Relaxed structures from a DFT study of Ca on W's site in WO3 (P21/c)

They can include metastable forms and reference structures, such as a clean host or a free molecule. Learned potentials proposed many of the starting structures, and made any amorphous part.

A periodic cell (CaO48W15, charge -4), relaxed in r2SCAN:
64
Lattice="0 -10.3897 0 10.5708 0 0.0118 5.0934 -5.1948 7.7434" pbc="T T T"
O 3.873 -6.893 0.02
O 9.335 -6.895 0.015
O 2.468 -10.899 1.446
O 9.967 -10.252 1.493
O 7.702 -5.344 1.589
O 5.024 -4.935 1.615
O 4.962 -10.122 1.727
W 6.528 -9.215 1.677
O 2.38 -5.467 1.697
O 10.278 -4.905 1.701
W 1.28 -4.01 1.675
O 7.558 -10.67 1.769
Ca 1.235 -9.121 1.754
W 6.532 -3.89 1.779
O 5.588 -7.49 2.126
W 3.808 -11.762 2.205
W 9.314 -11.729 2.223
O 8.095 -8.044 2.168
W 4.001 -6.568 2.238
W 9.139 -6.54 2.237
O 8.107 -2.78 2.21
O 10.846 -2.372 2.184
O 5.473 -2.33 2.181
O 2.859 -2.96 2.272
O 3.036 -8.005 2.417
O 10.715 -7.298 2.361
O 6.498 -9.393 3.831
O 6.517 -4.238 3.784
O 3.727 -11.265 3.918
O 3.998 -6.052 3.938
O 8.962 -6.097 3.944
O 11.785 -4.25 3.851
O 9.325 -11.283 3.95
O 11.79 -9.637 4.063
O 7.661 -12.745 5.329
O 4.837 -13.177 5.351
O 4.916 -8.031 5.545
O 10.18 -8.012 5.496
O 12.894 -7.595 5.495
W 6.441 -14.096 5.629
O 10.208 -13.225 5.592
O 12.848 -12.783 5.576
W 6.457 -9.023 5.552
O 7.573 -7.602 5.579
W 11.75 -3.835 5.565
W 11.732 -8.994 5.676
O 5.371 -10.614 6.022
O 7.955 -10.213 6.028
O 10.651 -5.422 6.016
W 9.127 -11.632 6.064
W 14.418 -11.623 6.059
W 9.119 -6.413 6.058
W 14.434 -6.424 6.059
O 5.35 -5.399 6.099
O 7.963 -5.024 6.104
O 13.245 -5.017 6.059
O 10.612 -10.602 6.237
O 13.262 -10.219 6.203
O 6.414 -13.704 7.362
O 11.699 -14.032 7.681
O 6.443 -8.804 7.688
O 11.702 -8.665 7.736
O 9.173 -6.919 7.737
O 14.318 -6.939 7.731

A periodic cell (CaO48W15, charge -3, atomic moments summing to 1 μB), relaxed in r2SCAN:
64
Lattice="0 -10.3897 0 10.5708 0 0.0118 5.0934 -5.1948 7.7434" pbc="T T T"
O 4.121 -1.722 0.036
O 9.214 -6.734 0.117
O 10.018 -10.26 1.495
Ca 1.216 -9.008 1.535
O 2.508 -10.818 1.568
O 7.656 -5.306 1.621
O 5.02 -4.888 1.56
W 6.533 -3.822 1.589
O 7.588 -10.661 1.744
W 6.548 -9.208 1.698
O 2.389 -5.447 1.672
W 1.274 -4.009 1.686
O 4.985 -10.125 1.803
O 10.261 -4.891 1.768
W 3.829 -11.764 2.247
W 9.319 -11.728 2.199
O 8.083 -8.013 2.196
O 5.599 -7.479 2.15
W 4.034 -6.534 2.214
O 2.88 -2.946 2.233
O 8.094 -2.797 2.168
O 10.852 -2.369 2.208
O 5.519 -2.326 2.19
O 3.009 -7.946 2.283
W 9.113 -6.502 2.293
O 10.666 -7.305 2.415
O 6.548 -9.41 3.846
O 6.465 -4.284 3.797
O 9.27 -11.306 3.929
O 11.824 -9.572 3.872
O 4.007 -6.041 3.922
O 11.856 -4.256 3.861
O 3.829 -11.441 4.013
O 8.898 -6.043 4.005
O 7.747 -12.894 5.39
O 10.224 -7.97 5.415
O 12.93 -7.583 5.432
W 11.763 -9.026 5.507
O 4.97 -8.02 5.519
W 6.662 -3.99 5.511
O 10.338 -13.156 5.566
O 12.953 -12.814 5.64
W 6.461 -9.131 5.577
W 11.779 -3.955 5.592
O 7.608 -7.632 5.666
O 4.997 -13.278 5.928
W 9.189 -11.675 6.028
O 5.33 -10.618 6.025
O 7.955 -10.269 6.022
W 14.464 -6.496 6.038
O 10.634 -5.415 5.991
W 14.293 -11.592 6.138
O 10.64 -10.53 6.115
W 9.134 -6.568 6.072
O 5.432 -5.44 6.084
O 13.298 -5.028 6.077
O 13.261 -10.118 6.17
O 7.997 -5 6.275
O 5.891 -13.398 7.121
O 11.684 -8.582 7.619
O 11.685 -14.047 7.7
O 9.071 -12.061 7.742
O 6.405 -8.822 7.698
O 14.348 -6.96 7.721

A periodic cell (CaO48W15, charge -2), relaxed in r2SCAN:
64
Lattice="0 -10.3897 0 10.5708 0 0.0118 5.0934 -5.1948 7.7434" pbc="T T T"
O 3.82 -6.981 0.021
O 9.426 -6.852 0.019
O 6.557 -3.563 0.019
O 2.643 -10.779 1.458
O 7.985 -10.452 1.535
O 9.411 -10.079 1.472
O 2.294 -5.514 1.635
O 7.675 -5.397 1.562
O 4.897 -5.047 1.564
W 1.41 -3.898 1.639
O 5.314 -10.226 1.701
W 6.595 -8.888 1.669
O 10.297 -4.786 1.722
Ca 11.613 -9.328 1.841
W 6.397 -4.098 1.821
O 5.473 -7.514 2.126
O 2.89 -2.9 2.147
O 10.912 -2.232 2.112
W 4.006 -11.658 2.162
O 8.105 -7.898 2.156
W 3.765 -6.632 2.197
W 9.314 -6.367 2.208
O 8.111 -2.873 2.239
O 5.505 -2.429 2.198
W 9.244 -1.542 2.224
O 2.901 -8.123 2.344
O 10.761 -7.337 2.314
O 6.469 -4.342 3.733
O 6.633 -9.395 3.761
O 11.856 -4.201 3.801
O 9.274 -11.397 3.903
O 3.844 -11.256 3.875
O 3.836 -6.141 3.887
O 9.096 -6.019 3.918
O 11.749 -9.694 4.125
O 4.87 -13.189 5.345
O 7.641 -12.812 5.348
O 12.912 -12.779 5.541
W 6.535 -9.031 5.483
O 4.965 -8.045 5.481
O 10.199 -8.01 5.49
O 7.638 -7.606 5.541
W 11.823 -3.833 5.523
O 10.246 -13.233 5.562
O 12.898 -7.638 5.553
W 6.42 -14.134 5.656
W 11.708 -9.021 5.742
O 5.416 -10.596 5.975
O 7.974 -10.258 5.995
O 5.335 -5.462 5.999
O 10.697 -5.385 6.018
W 9.139 -11.703 6.08
W 14.464 -11.597 6.06
W 14.436 -6.499 6.051
W 9.174 -6.392 6.051
O 7.978 -5.049 6.073
O 13.262 -5.041 6.069
O 13.292 -10.237 6.201
O 10.593 -10.658 6.263
O 6.344 -13.892 7.398
O 11.749 -13.864 7.67
O 6.495 -8.771 7.656
O 9.249 -6.889 7.73
O 14.393 -6.97 7.752

A periodic cell (CaO120W39, charge -4), relaxed in r2SCAN:
160
Lattice="5.0934 -10.3897 7.7434 -10.3788 -5.1948 -7.7494 5.4774 -10.3897 -7.7316" pbc="T T T"
Ca -3.663 -14.347 -13.654
O -1.077 -16.576 -11.559
O -6.495 -11.276 -11.528
O -3.715 -14.779 -11.376
O -2.59 -18.007 -9.952
W 1.534 -14.199 -9.969
O 0.014 -18.427 -9.943
O -5.296 -13.182 -9.882
O 0.004 -13.208 -9.929
O -2.578 -12.786 -9.908
W -3.753 -14.179 -9.75
O 0.469 -15.824 -9.47
O -4.852 -10.606 -9.454
O -2.218 -10.201 -9.45
W -1.065 -22.012 -9.416
O -2.237 -20.6 -9.391
W -1.067 -16.798 -9.426
W -6.38 -11.61 -9.407
W -1.065 -11.597 -9.414
O 0.477 -10.607 -9.384
O -7.548 -10.199 -9.366
O -4.86 -15.809 -9.253
O -2.2 -15.407 -9.292
O 1.527 -19.194 -7.796
O 1.504 -13.99 -7.834
O -3.784 -8.789 -7.847
O -6.334 -6.926 -7.77
O -1.084 -22.449 -7.716
O -1.064 -17.278 -7.727
O -3.77 -13.933 -7.666
O 4.133 -12.104 -7.745
O -6.426 -12.032 -7.7
O -1.146 -12.001 -7.707
O 4.858 -10.246 -6.154
O -7.885 -5.699 -6.221
O -0.122 -20.52 -6.071
W 1.443 -19.604 -6.085
O -2.659 -15.821 -6.087
O 2.574 -15.818 -6.064
O -0.075 -15.391 -6.063
O 5.181 -15.375 -6.059
W 1.49 -14.316 -6.1
O -5.388 -10.186 -6.112
O -0.141 -10.115 -6.09
W 1.444 -9.21 -6.077
W -3.895 -9.131 -6.116
O -5.336 -5.016 -6.056
O 2.603 -21.021 -6.032
O 2.435 -10.698 -5.99
O -2.702 -10.575 -6.034
W -3.84 -14.452 -5.894
O -2.293 -18.376 -5.6
O 2.992 -18.412 -5.564
O 0.416 -17.989 -5.562
W -1.106 -16.959 -5.573
O 2.933 -13.237 -5.604
O 0.335 -12.771 -5.639
O -2.283 -7.997 -5.591
O -4.848 -7.604 -5.619
O 0.379 -7.55 -5.587
W -6.557 -6.612 -5.56
W -1.208 -22.145 -5.479
W 4.097 -16.967 -5.549
O -2.313 -13.153 -5.508
O -4.957 -12.765 -5.518
O 5.674 -12.8 -5.534
W -6.452 -11.77 -5.536
W -1.201 -11.738 -5.544
W 4.176 -11.729 -5.527
O -7.519 -8.181 -5.501
O 2.967 -8.018 -5.55
W -1.16 -6.582 -5.548
O 3.228 -23.601 -5.347
O 0.338 -22.921 -5.339
O -3.877 -14.65 -3.991
O 1.425 -19.852 -3.936
O -1.192 -16.584 -3.856
O 6.678 -14.669 -3.901
O 1.378 -14.62 -3.938
O -3.886 -9.437 -3.938
O 1.363 -9.409 -3.913
O -3.906 -4.226 -3.946
O 4.189 -21.66 -3.798
O 4.067 -16.58 -3.829
O 4.092 -11.382 -3.783
O -6.56 -11.268 -3.849
O -1.127 -11.307 -3.834
O -1.215 -6.192 -3.825
O -5.51 -13.159 -2.368
O -2.726 -12.757 -2.394
O -0.176 -18.421 -2.272
W 1.34 -19.408 -2.232
W 6.643 -19.419 -2.193
O 5.104 -18.417 -2.158
O -2.78 -18.011 -2.223
O 2.501 -18.006 -2.208
O 7.777 -17.993 -2.187
W 1.344 -14.216 -2.227
W 6.643 -14.218 -2.202
O -0.178 -13.214 -2.185
O 5.111 -13.212 -2.185
O 2.496 -12.825 -2.209
W -3.944 -9.022 -2.234
W 1.339 -9.027 -2.197
O -0.189 -8.022 -2.16
O -2.787 -7.614 -2.208
O 2.49 -7.613 -2.186
W 1.358 -3.824 -2.221
O -0.181 -2.832 -2.233
O -2.792 -2.422 -2.246
W -3.943 -14.092 -2.074
O 8.153 -20.61 -1.709
W -1.252 -16.805 -1.706
W 4.029 -16.816 -1.678
O -5.033 -15.803 -1.736
O 0.293 -15.827 -1.716
O 5.552 -15.814 -1.681
O -2.392 -15.421 -1.74
O 2.878 -15.413 -1.723
W -1.268 -11.618 -1.691
W 4.032 -11.62 -1.661
O -5.018 -10.615 -1.702
O -2.415 -10.211 -1.71
O 2.855 -10.224 -1.712
W -1.27 -6.417 -1.689
O 0.255 -5.416 -1.698
O -2.422 -5.013 -1.722
O 0.27 -10.606 -1.649
O -3.944 -13.814 -0.346
O 1.318 -14.003 -0.08
O 6.564 -13.916 -0.071
O 1.376 -8.735 -0.062
O 6.648 -19.183 -0.048
O 3.956 -17.203 0.035
O 3.889 -12.083 0.038
O -1.367 -12.048 0.012
O -1.339 -6.821 0.023
O 1.294 -3.543 -0.049
O 7.663 -15.754 1.596
W 1.233 -14.379 1.643
W 6.544 -14.343 1.638
O 4.989 -10.214 1.645
O -0.259 -10.116 1.6
W 1.262 -9.155 1.646
O 2.349 -5.452 1.618
O 2.427 -15.773 1.688
O 5.014 -15.347 1.69
O 2.399 -10.585 1.688
W 1.258 -4.002 1.652
O 0.298 -12.704 2.106
O 0.176 -7.557 2.143
O 2.805 -13.219 2.198
O 5.47 -12.756 2.187
W -1.307 -11.773 2.234
W 3.912 -11.79 2.191
O 2.776 -7.989 2.23
O 6.527 -14.638 3.818
O 1.187 -9.423 3.822
O 3.858 -11.366 3.897
W 3.857 -11.619 6.046

A periodic cell (CaO120W39, charge -2), relaxed in r2SCAN:
160
Lattice="5.0934 -10.3897 7.7434 -10.3788 -5.1948 -7.7494 5.4774 -10.3897 -7.7316" pbc="T T T"
O -1.089 -16.528 -11.57
O -3.728 -14.693 -11.618
O -6.463 -11.262 -11.504
W -3.747 -14.176 -9.982
W 1.599 -14.215 -9.959
O -5.291 -13.167 -9.957
O -2.571 -12.764 -10.015
O -0.01 -18.398 -9.936
O -2.622 -17.957 -9.947
O 0.021 -13.22 -9.921
O 0.473 -15.799 -9.476
W -1.129 -21.926 -9.353
O -2.244 -20.529 -9.409
W -1.068 -16.76 -9.445
O -4.837 -15.76 -9.376
O -2.221 -15.361 -9.417
W -1.007 -11.681 -9.433
W -6.355 -11.59 -9.406
O -4.83 -10.603 -9.427
O 0.471 -10.604 -9.383
O -7.526 -10.174 -9.363
O -2.188 -10.206 -9.446
O 1.507 -19.17 -7.784
O 1.518 -13.973 -7.822
O -3.741 -13.885 -7.81
O -3.794 -8.778 -7.82
O -1.095 -17.182 -7.734
O 4.129 -12.076 -7.728
O -6.422 -12.019 -7.7
O -1.161 -12.03 -7.722
O -6.283 -6.96 -7.742
O -1.216 -22.319 -7.649
Ca 1.434 -24.622 -6.261
O -7.854 -5.619 -6.272
W 1.437 -19.584 -6.073
O -2.666 -15.743 -6.087
W -3.827 -14.358 -6.122
W 1.504 -14.289 -6.086
O 4.908 -10.223 -6.145
O -0.139 -10.125 -6.077
W 1.44 -9.19 -6.066
W -3.898 -9.103 -6.084
O -5.317 -4.987 -6.054
O 2.598 -20.988 -6.031
O -0.124 -20.486 -6.027
O 2.588 -15.791 -6.046
O -0.072 -15.361 -6.033
O 5.197 -15.377 -6.03
O 2.459 -10.658 -5.995
O -2.697 -10.554 -6.022
O -5.385 -10.177 -6.049
O -2.307 -18.318 -5.624
W -1.105 -16.917 -5.553
O 2.929 -13.199 -5.59
O -4.919 -12.764 -5.586
O 0.32 -12.756 -5.634
O -2.3 -7.971 -5.581
O -4.868 -7.583 -5.594
O 0.364 -7.546 -5.575
W -6.565 -6.568 -5.563
W -1.228 -22.122 -5.463
O 2.982 -18.389 -5.542
O 0.396 -17.955 -5.537
W 4.091 -16.953 -5.524
O -2.346 -13.148 -5.511
O 5.667 -12.789 -5.534
W -6.437 -11.772 -5.504
W -1.207 -11.718 -5.535
W 4.188 -11.691 -5.526
O -7.546 -8.116 -5.49
O 2.94 -7.991 -5.515
W -1.163 -6.559 -5.531
O 3.187 -23.571 -5.408
O 0.312 -22.925 -5.407
O -3.943 -14.675 -3.969
O 1.452 -19.845 -3.908
O 1.385 -14.587 -3.918
O 6.657 -14.631 -3.879
O -3.895 -9.415 -3.91
O 1.36 -9.406 -3.899
O -3.863 -4.206 -3.939
O 4.187 -21.659 -3.8
O -1.231 -16.561 -3.825
O 4.072 -16.57 -3.804
O -6.433 -11.44 -3.76
O -1.148 -11.322 -3.821
O 4.079 -11.332 -3.787
O -1.222 -6.183 -3.807
O -2.701 -12.836 -2.395
W -3.682 -14.339 -2.26
W 1.481 -19.483 -2.194
W 6.656 -19.408 -2.177
O -0.158 -18.458 -2.248
O -2.794 -17.961 -2.161
O 2.507 -17.997 -2.19
O 7.831 -17.995 -2.175
W 1.363 -14.176 -2.211
W 6.595 -14.141 -2.19
O -0.182 -13.206 -2.159
O 5.062 -13.178 -2.202
O 2.488 -12.772 -2.202
W -3.963 -9.003 -2.206
W 1.349 -8.989 -2.194
O -0.208 -8.021 -2.159
O -2.797 -7.608 -2.171
O 2.476 -7.58 -2.192
W 1.368 -3.808 -2.192
O -0.183 -2.833 -2.198
O -2.777 -2.4 -2.237
O 5.129 -18.389 -2.137
O -5.445 -13.305 -1.857
O 8.163 -20.595 -1.692
W -1.111 -16.978 -1.701
W 4.044 -16.783 -1.661
O -4.977 -15.835 -1.685
O 0.271 -15.818 -1.703
O 5.551 -15.777 -1.661
O 2.865 -15.399 -1.714
W -1.248 -11.593 -1.679
W 4.027 -11.559 -1.676
O -5.041 -10.6 -1.658
O -2.443 -10.234 -1.713
O 2.851 -10.174 -1.682
W -1.247 -6.426 -1.671
O 0.266 -5.415 -1.695
O -2.404 -5.001 -1.71
O -2.365 -15.404 -1.628
O 0.264 -10.592 -1.63
O -4.562 -13.461 -0.681
O 1.333 -13.972 -0.075
O 6.54 -13.901 -0.07
O 1.352 -8.7 -0.059
O 6.641 -19.163 -0.036
O 3.959 -17.176 0.048
O -1.38 -12.04 0.02
O 3.943 -12.008 0.026
O -1.326 -6.807 0.042
O 1.307 -3.584 -0.018
W 1.247 -14.352 1.647
O -0.257 -10.112 1.594
O 5.016 -10.149 1.606
W 1.246 -9.129 1.644
O 2.438 -15.742 1.699
O 7.653 -15.704 1.659
O 5.013 -15.32 1.726
W 6.531 -14.299 1.654
O 2.414 -10.539 1.684
O 2.395 -5.428 1.732
W 1.259 -3.991 1.693
O 0.29 -12.693 2.129
O 2.818 -13.158 2.194
O 5.475 -12.702 2.185
W -1.306 -11.762 2.23
W 3.921 -11.734 2.199
O 2.79 -7.974 2.229
O 0.175 -7.551 2.167
O 6.531 -14.569 3.839
O 1.193 -9.403 3.84
O 3.894 -11.313 3.911
W 3.874 -11.604 6.068

A periodic cell (CaO120W39, charge -3, atomic moments summing to 1 μB), relaxed in r2SCAN:
160
Lattice="5.0934 -10.3897 7.7434 -10.3788 -5.1948 -7.7494 5.4774 -10.3897 -7.7316" pbc="T T T"
O -1.109 -16.531 -11.578
O -3.722 -14.689 -11.633
O -6.473 -11.257 -11.506
W 1.622 -14.262 -9.953
W -3.747 -14.243 -9.977
O -5.25 -13.135 -9.951
O -2.547 -12.788 -9.987
O 0.025 -18.374 -9.938
O -2.607 -17.976 -9.922
O 0.072 -13.187 -9.924
O 0.443 -15.771 -9.501
O -2.261 -20.537 -9.388
W -1.078 -16.808 -9.447
O -4.873 -15.741 -9.403
O -2.236 -15.377 -9.419
W -1.033 -11.738 -9.438
W -6.361 -11.636 -9.41
O -4.841 -10.581 -9.44
O -7.528 -10.182 -9.366
O -2.187 -10.211 -9.432
W -1.171 -21.965 -9.348
O 1.499 -19.171 -7.771
O 1.51 -13.972 -7.819
O -3.745 -13.881 -7.802
O -3.797 -8.775 -7.808
O -1.075 -17.184 -7.728
O 4.143 -12.071 -7.72
O -6.412 -12.018 -7.694
O -1.148 -12.044 -7.717
O -6.263 -6.955 -7.729
O -1.217 -22.332 -7.636
Ca 1.438 -24.603 -6.276
O -7.864 -5.614 -6.277
W 1.437 -19.583 -6.061
O 2.581 -15.792 -6.055
O -2.668 -15.746 -6.104
W -3.822 -14.355 -6.115
W 1.502 -14.281 -6.086
O 4.916 -10.211 -6.136
O -0.138 -10.121 -6.072
W 1.442 -9.184 -6.066
W -3.897 -9.093 -6.075
O 2.594 -20.993 -6.034
O -0.129 -20.482 -6.017
O -0.078 -15.356 -6.025
O 5.192 -15.369 -6.029
O 2.46 -10.657 -6.017
O -2.7 -10.558 -6.026
O -5.387 -10.173 -6.036
O -5.318 -4.978 -6.044
O -2.306 -18.318 -5.628
O 2.931 -13.199 -5.599
O -4.92 -12.762 -5.574
O 0.319 -12.754 -5.624
O -2.297 -7.968 -5.58
O -4.867 -7.581 -5.574
O 0.366 -7.545 -5.559
W -6.568 -6.559 -5.571
W -1.23 -22.12 -5.461
O 2.981 -18.387 -5.544
O 0.396 -17.953 -5.521
W -1.103 -16.912 -5.549
W 4.089 -16.947 -5.525
O -2.342 -13.151 -5.514
O 5.665 -12.782 -5.524
W -6.435 -11.766 -5.504
W -1.211 -11.71 -5.538
W 4.188 -11.681 -5.53
O -7.545 -8.114 -5.505
O 2.94 -7.994 -5.511
W -1.159 -6.552 -5.527
O 3.192 -23.573 -5.403
O 0.312 -22.921 -5.4
O -3.919 -14.68 -3.976
O 1.468 -19.851 -3.907
O 1.396 -14.59 -3.923
O 6.669 -14.629 -3.886
O -3.883 -9.429 -3.908
O 1.373 -9.427 -3.897
O -3.839 -4.211 -3.941
O 4.174 -21.652 -3.798
O -1.249 -16.553 -3.828
O 4.052 -16.559 -3.81
O -6.446 -11.436 -3.763
O -1.166 -11.32 -3.824
O 4.051 -11.326 -3.796
O -1.241 -6.178 -3.807
O -2.695 -12.854 -2.37
W -3.698 -14.377 -2.254
W 1.478 -19.53 -2.183
W 6.648 -19.476 -2.171
O -0.127 -18.427 -2.244
O 2.528 -18.008 -2.163
O 7.841 -18.001 -2.161
W 1.367 -14.235 -2.205
W 6.59 -14.188 -2.188
O -0.15 -13.178 -2.161
O 5.091 -13.15 -2.215
O 2.499 -12.785 -2.181
W -3.96 -9.057 -2.197
W 1.361 -9.033 -2.189
O -0.175 -7.999 -2.167
O 2.5 -7.599 -2.18
W 1.374 -3.861 -2.185
O -0.145 -2.801 -2.19
O -2.749 -2.413 -2.221
O 5.165 -18.353 -2.142
O -2.769 -17.978 -2.141
O -2.782 -7.629 -2.15
O -5.424 -13.278 -1.856
O 5.549 -20.968 -1.656
O 8.169 -20.594 -1.687
W -1.135 -17.007 -1.698
W 4.025 -16.837 -1.664
O -4.985 -15.819 -1.705
O 0.252 -15.797 -1.723
O 5.521 -15.748 -1.682
O 2.859 -15.399 -1.712
W -1.256 -11.639 -1.679
W 3.996 -11.613 -1.679
O -5.077 -10.582 -1.671
O -2.458 -10.252 -1.701
O 2.837 -10.185 -1.665
W -1.26 -6.479 -1.673
O 0.244 -5.4 -1.712
O -2.41 -5.015 -1.696
O -2.367 -15.406 -1.607
O 0.234 -10.573 -1.636
O -4.552 -13.45 -0.679
O 1.328 -13.965 -0.066
O 6.525 -13.893 -0.06
O 1.345 -8.69 -0.052
O 6.634 -19.151 -0.031
O -1.371 -12.054 0.029
O 3.957 -12.017 0.032
O -1.311 -6.823 0.048
O 1.304 -3.578 -0.017
O 3.977 -17.174 0.057
O -0.261 -10.109 1.597
O 5.015 -10.145 1.613
W 1.245 -9.123 1.649
O 2.441 -15.739 1.689
O 7.649 -15.706 1.652
O 5.01 -15.314 1.745
W 1.252 -14.348 1.652
W 6.534 -14.292 1.659
O 2.413 -10.536 1.675
O 2.387 -5.428 1.725
W 1.259 -3.986 1.693
O 0.294 -12.688 2.143
O 2.822 -13.154 2.19
O 5.477 -12.696 2.203
W -1.306 -11.759 2.235
W 3.924 -11.726 2.201
O 2.791 -7.973 2.227
O 0.174 -7.546 2.181
O 6.544 -14.573 3.838
O 1.199 -9.416 3.834
O 3.88 -11.301 3.908
W 3.865 -11.642 6.063

A periodic cell (CaO48W15, charge -2), relaxed in HSE06:
64
Lattice="0 -10.3897 0 10.5708 0 0.0118 5.0934 -5.1948 7.7434" pbc="T T T"
O 4.102 -1.678 0.013
O 9.23 -6.687 0.084
O 10.037 -10.306 1.524
Ca 1.212 -9.044 1.539
O 2.558 -10.792 1.625
O 5.062 -4.923 1.582
W 6.538 -3.837 1.58
W 6.541 -9.224 1.702
O 2.42 -5.412 1.726
O 7.69 -5.278 1.656
W 1.269 -4.024 1.688
O 7.616 -10.627 1.819
O 5.022 -10.168 1.842
O 10.296 -4.927 1.799
O 5.565 -7.521 2.11
O 8.066 -2.77 2.137
O 5.501 -2.357 2.126
W 9.321 -11.749 2.208
O 8.044 -7.982 2.161
O 2.98 -7.916 2.238
W 4.035 -6.546 2.215
O 2.854 -2.927 2.222
O 10.826 -2.408 2.178
W 3.836 -11.789 2.257
W 9.103 -6.518 2.291
O 10.626 -7.348 2.359
O 6.446 -4.247 3.811
O 9.3 -11.373 3.939
O 11.791 -9.545 3.896
O 6.535 -9.338 3.873
O 4.037 -6.102 3.926
O 11.837 -4.194 3.896
O 3.876 -11.521 4.029
O 8.918 -6.102 4.009
O 7.736 -12.884 5.388
O 12.918 -7.598 5.416
W 11.786 -8.975 5.504
O 10.192 -8.001 5.462
W 6.696 -3.93 5.498
O 10.301 -13.182 5.62
W 6.462 -9.029 5.582
O 4.934 -8.039 5.562
W 11.794 -3.839 5.599
O 12.968 -12.836 5.671
O 7.597 -7.62 5.687
O 5.002 -13.299 5.946
W 9.201 -11.588 6.031
O 5.349 -10.608 6.023
O 7.942 -10.275 5.979
W 14.48 -6.423 6.04
O 10.612 -5.408 5.991
O 13.246 -5.067 6.035
W 14.37 -11.542 6.122
O 10.652 -10.549 6.115
O 13.248 -10.158 6.092
W 9.203 -6.522 6.062
O 5.4 -5.429 6.086
O 7.961 -5.029 6.21
O 5.861 -13.457 7.106
O 11.701 -8.654 7.605
O 11.688 -14.113 7.703
O 9.052 -12.003 7.72
O 6.41 -8.87 7.704
O 14.325 -6.917 7.696

A periodic cell (CaO48W15, charge -3, net moment 1 μB), relaxed in HSE06:
64
Lattice="0 -10.3897 0 10.5708 0 0.0118 5.0934 -5.1948 7.7434" pbc="T T T"
O 4.126 -1.67 0.031
O 9.227 -6.691 0.106
O 10.039 -10.281 1.531
Ca 1.21 -9.02 1.54
O 2.546 -10.779 1.609
O 5.055 -4.911 1.592
W 6.536 -3.82 1.595
W 6.544 -9.212 1.701
O 2.415 -5.413 1.718
O 7.681 -5.274 1.657
W 1.269 -4.016 1.688
O 7.614 -10.625 1.795
O 5.018 -10.155 1.835
O 10.287 -4.914 1.804
O 5.574 -7.51 2.122
O 8.071 -2.764 2.133
W 3.83 -11.769 2.248
W 9.321 -11.734 2.195
O 8.049 -7.982 2.161
O 2.991 -7.914 2.217
W 4.038 -6.536 2.207
O 2.852 -2.917 2.196
O 10.827 -2.395 2.176
O 5.498 -2.346 2.155
W 9.099 -6.505 2.294
O 10.627 -7.329 2.38
O 6.461 -4.234 3.808
O 9.274 -11.365 3.921
O 11.81 -9.526 3.874
O 6.539 -9.355 3.855
O 4.019 -6.096 3.914
O 11.849 -4.2 3.872
O 3.845 -11.501 4.009
O 8.892 -6.089 4.004
O 7.768 -12.925 5.432
O 10.263 -7.931 5.447
W 11.764 -9.023 5.504
O 12.96 -7.619 5.458
W 6.658 -3.986 5.516
O 10.37 -13.119 5.61
W 6.465 -9.133 5.578
O 5.005 -7.989 5.566
W 11.776 -3.954 5.594
O 12.989 -12.851 5.681
O 7.646 -7.679 5.703
O 5.048 -13.245 5.967
W 9.193 -11.669 6.022
O 5.296 -10.591 5.987
O 7.923 -10.306 5.979
W 14.463 -6.494 6.031
O 5.39 -5.402 6.048
O 10.593 -5.371 5.959
O 13.265 -5.062 6.032
W 14.296 -11.6 6.133
O 10.602 -10.495 6.077
O 13.224 -10.167 6.124
W 9.137 -6.568 6.071
O 7.953 -5.044 6.234
O 5.894 -13.427 7.129
O 11.689 -8.637 7.628
O 11.685 -14.099 7.708
O 9.08 -12 7.732
O 6.401 -8.878 7.706
O 14.344 -6.908 7.713

A periodic cell (CaO48W15, charge -4), relaxed in HSE06:
64
Lattice="0 -10.3897 0 10.5708 0 0.0118 5.0934 -5.1948 7.7434" pbc="T T T"
O 3.878 -6.841 0.013
O 9.336 -6.845 0.01
O 2.498 -10.861 1.482
O 9.985 -10.269 1.529
O 7.724 -5.318 1.637
O 5.046 -4.952 1.643
W 6.524 -9.216 1.686
Ca 1.228 -9.118 1.743
O 2.402 -5.438 1.741
O 10.3 -4.924 1.734
W 1.275 -4.012 1.683
O 7.579 -10.635 1.827
O 4.989 -10.143 1.767
W 6.53 -3.887 1.779
O 8.065 -8.012 2.133
O 5.562 -7.517 2.099
O 5.454 -2.344 2.136
W 3.802 -11.765 2.204
W 9.313 -11.733 2.223
W 4 -6.569 2.234
W 9.131 -6.544 2.239
O 2.837 -2.941 2.246
O 8.084 -2.749 2.167
O 10.823 -2.396 2.159
O 10.684 -7.322 2.317
O 3.011 -7.979 2.351
O 6.492 -9.339 3.845
O 6.512 -4.198 3.783
O 3.735 -11.314 3.914
O 9.326 -11.339 3.945
O 8.976 -6.151 3.947
O 4.003 -6.107 3.935
O 11.775 -4.201 3.866
O 11.776 -9.586 4.052
O 4.87 -13.142 5.372
O 7.69 -12.774 5.354
O 10.21 -7.982 5.53
O 12.923 -7.627 5.525
W 6.445 -14.087 5.623
O 10.241 -13.197 5.635
O 12.883 -12.825 5.618
W 6.461 -9.022 5.559
O 4.948 -8.006 5.588
O 7.608 -7.643 5.622
W 11.752 -3.837 5.575
W 11.732 -8.988 5.666
O 5.341 -10.583 5.998
O 7.925 -10.249 5.99
O 10.622 -5.394 5.991
O 13.215 -5.053 6.022
W 9.13 -11.627 6.062
W 14.415 -11.616 6.059
W 9.115 -6.404 6.056
W 14.438 -6.419 6.056
O 5.319 -5.376 6.058
O 7.941 -5.055 6.054
O 10.585 -10.578 6.197
O 13.234 -10.252 6.159
O 6.43 -13.766 7.353
O 11.698 -14.09 7.693
O 6.444 -8.853 7.701
O 11.704 -8.724 7.738
O 9.166 -6.869 7.732
O 14.319 -6.891 7.725
